Relaxed structures: Mg2CdZnO4

Films of Mg2CdZnO4 with (11-20) faces were cut to different thicknesses. Each has the bulk's composition, and bare surfaces. Indices refer to the conventional cell of the ordered crystal (R-3m). The in-plane lattice was held at the bulk's, and all atoms relaxed.

The (11-20) surface of Mg2CdZnO4 (R-3m), 4.6 Å film, relaxed in PBEsol (Quantum ESPRESSO):
24
Lattice="10.2807 0 0 -0.9183 5.2421 0 0 0 16.0725" pbc="T T F"
Cd 5.14 0 6.413
O 6.225 2.014 6.497
O 3.137 3.228 6.497
O 8.986 0.803 6.597
Mg 2.237 1.216 6.625
Mg 7.126 4.026 6.625
O 0.377 4.439 6.597
Zn -0.459 2.621 6.652
Zn 0 0 8.036
O 3.509 0.532 8.036
Mg 7.539 1.385 8.036
O 1.012 1.931 8.036
Cd 4.681 2.621 8.036
O 8.351 3.311 8.036
Mg 1.824 3.857 8.036
O 5.853 4.71 8.036
Mg 2.237 1.216 9.448
Zn -0.459 2.621 9.42
Mg 7.126 4.026 9.448
O 8.986 0.803 9.475
O 0.377 4.439 9.475
O 6.225 2.014 9.575
O 3.137 3.228 9.575
Cd 5.14 0 9.659

The (11-20) surface of Mg2CdZnO4 (R-3m), 6.1 Å film, relaxed in PBEsol (Quantum ESPRESSO):
32
Lattice="10.2807 0 0 -0.9183 5.2421 0 0 0 17.6087" pbc="T T F"
Cd 5.14 0 6.399
O 6.247 2.038 6.479
O 3.115 3.204 6.479
O 8.955 0.76 6.611
O 0.408 4.482 6.611
Mg 2.232 1.235 6.674
Mg 7.13 4.007 6.674
Zn -0.459 2.621 6.767
Zn 0 0 7.9
Mg 7.538 1.372 7.925
Cd 4.681 2.621 7.93
Mg 1.824 3.87 7.925
O 3.564 0.539 7.964
O 0.976 1.937 8.033
O 8.387 3.305 8.033
O 5.799 4.703 7.964
O 8.846 0.684 9.575
O 6.258 2.082 9.644
O 3.105 3.16 9.644
O 0.516 4.558 9.575
Cd 5.14 0 9.679
Mg 2.284 1.249 9.683
Zn -0.459 2.621 9.708
Mg 7.079 3.993 9.683
Zn 0 0 10.842
Mg 7.589 1.386 10.934
Mg 1.773 3.856 10.934
O 0.867 1.861 10.998
O 8.496 3.381 10.998
O 3.574 0.583 11.13
O 5.788 4.66 11.13
Cd 4.681 2.621 11.21

The (11-20) surface of Mg2CdZnO4 (R-3m), 7.7 Å film, relaxed in PBEsol (Quantum ESPRESSO):
40
Lattice="10.2807 0 0 -0.9183 5.2421 0 0 0 19.145" pbc="T T F"
Cd 5.14 0 6.374
O 6.255 2 6.464
O 3.107 3.242 6.464
O 8.989 0.774 6.629
O 0.374 4.468 6.629
Mg 2.19 1.218 6.657
Zn -0.459 2.621 6.733
Mg 7.172 4.024 6.657
Cd 4.681 2.621 7.908
Zn 0 0 8.023
O 3.523 0.559 7.972
Mg 7.545 1.364 7.973
Mg 1.817 3.878 7.973
O 5.839 4.683 7.972
O 0.98 1.954 8.059
O 8.382 3.288 8.059
Cd 5.14 0 9.572
O 8.913 0.704 9.572
Mg 2.271 1.261 9.572
O 6.257 2.023 9.572
Zn -0.459 2.621 9.572
O 3.105 3.219 9.572
Mg 7.091 3.981 9.572
O 0.45 4.538 9.572
Zn 0 0 11.122
O 0.98 1.954 11.086
O 8.382 3.288 11.086
O 3.523 0.559 11.173
Mg 7.545 1.364 11.172
Cd 4.681 2.621 11.237
Mg 1.817 3.878 11.172
O 5.839 4.683 11.173
Zn -0.459 2.621 12.412
O 8.989 0.774 12.516
Mg 2.19 1.218 12.488
Mg 7.172 4.024 12.488
O 0.374 4.468 12.516
O 6.255 2 12.681
O 3.107 3.242 12.681
Cd 5.14 0 12.771
